Relaxed structures: AgCd

The outermost plane of Ag on both faces of a (11-20) film of AgCd was replaced by Cu, Zn or Au. The film has 10 atoms in its cell. They relaxed, at the in-plane lattice that an earlier step gave it.

A (11-20) film of AgCd, about 8 Å thick, relaxed in PBEsol (VASP):
10
Lattice="4.6726 0 0 0 5.202 0 0 0 18.9879" pbc="T T F"
Cd 0 2.55 6.434
Ag 2.336 0.98 6.684
Cd 0 5.139 7.885
Ag 2.336 3.507 7.979
Ag 2.336 0.843 9.494
Cd 0 2.547 9.494
Ag 2.336 3.507 11.009
Cd 0 5.139 11.103
Ag 2.336 0.98 12.304
Cd 0 2.55 12.553

A (11-20) film of AgCd, about 8 Å thick, relaxed in revPBE (SIESTA):
10
Lattice="4.6726 0 0 0 5.202 0 0 0 18.9879" pbc="T T F"
Cd 0 2.607 6.117
Ag 2.336 0.907 6.393
Ag 2.336 3.446 7.843
Cd 0 5.194 7.799
Ag 2.336 0.82 9.494
Cd 0 2.614 9.494
Ag 2.336 3.446 11.145
Cd 0 5.194 11.189
Ag 2.336 0.907 12.595
Cd 0 2.607 12.871

A (11-20) film of AgCd, about 8 Å thick, with Cu for the outermost Ag, relaxed in PBEsol (VASP):
10
Lattice="4.6726 0 0 0 5.202 0 0 0 19.118" pbc="T T F"
Cd 0 2.448 6.557
Cu 2.336 1.078 7.026
Ag 2.336 3.555 7.934
Cd 0 5.126 7.875
Ag 2.336 0.765 9.559
Cd 0 2.566 9.559
Ag 2.336 3.555 11.184
Cd 0 5.126 11.243
Cu 2.336 1.078 12.092
Cd 0 2.448 12.561

A (11-20) film of AgCd, about 8 Å thick, with Cu for the outermost Ag, relaxed in revPBE (SIESTA):
10
Lattice="4.6726 0 0 0 5.202 0 0 0 19.118" pbc="T T F"
Cd 0 2.468 6.24
Cu 2.336 1.026 6.827
Cd 0 5.161 7.805
Ag 2.336 3.507 7.851
Ag 2.336 0.809 9.559
Cd 0 2.61 9.559
Ag 2.336 3.507 11.267
Cd 0 5.161 11.313
Cu 2.336 1.026 12.291
Cd 0 2.468 12.878

A (11-20) film of AgCd, about 8 Å thick, with Zn for the outermost Ag, relaxed in PBEsol (VASP):
10
Lattice="4.6726 0 0 0 5.202 0 0 0 19.118" pbc="T T F"
Cd 0 2.47 6.519
Zn 2.336 1.063 6.909
Cd 0 5.098 7.866
Ag 2.336 3.54 8.006
Ag 2.336 0.858 9.559
Cd 0 2.544 9.559
Ag 2.336 3.54 11.112
Cd 0 5.098 11.252
Zn 2.336 1.063 12.209
Cd 0 2.47 12.599

A (11-20) film of AgCd, about 8 Å thick, with Zn for the outermost Ag, relaxed in revPBE (SIESTA):
10
Lattice="4.6726 0 0 0 5.202 0 0 0 19.118" pbc="T T F"
Cd 0 2.496 6.261
Zn 2.336 1.012 6.731
Cd 0 5.134 7.845
Ag 2.336 3.508 7.892
Ag 2.336 0.862 9.559
Cd 0 2.582 9.559
Ag 2.336 3.508 11.226
Cd 0 5.134 11.273
Zn 2.336 1.012 12.387
Cd 0 2.496 12.857

A (11-20) film of AgCd, about 8 Å thick, with Au for the outermost Ag, relaxed in PBEsol (VASP):
10
Lattice="4.6726 0 0 0 5.202 0 0 0 19.118" pbc="T T F"
Cd 0 2.522 6.433
Au 2.336 1.021 6.769
Cd 0 5.122 7.895
Ag 2.336 3.521 8.042
Ag 2.336 0.829 9.559
Cd 0 2.543 9.559
Ag 2.336 3.521 11.076
Cd 0 5.122 11.223
Au 2.336 1.021 12.349
Cd 0 2.522 12.685

A (11-20) film of AgCd, about 8 Å thick, with Au for the outermost Ag, relaxed in revPBE (SIESTA):
10
Lattice="4.6726 0 0 0 5.202 0 0 0 19.118" pbc="T T F"
Cd 0 2.573 6.131
Au 2.336 0.965 6.518
Cd 0 5.166 7.825
Ag 2.336 3.465 7.93
Ag 2.336 0.813 9.559
Cd 0 2.592 9.559
Ag 2.336 3.465 11.188
Cd 0 5.166 11.293
Au 2.336 0.965 12.6
Cd 0 2.573 12.987
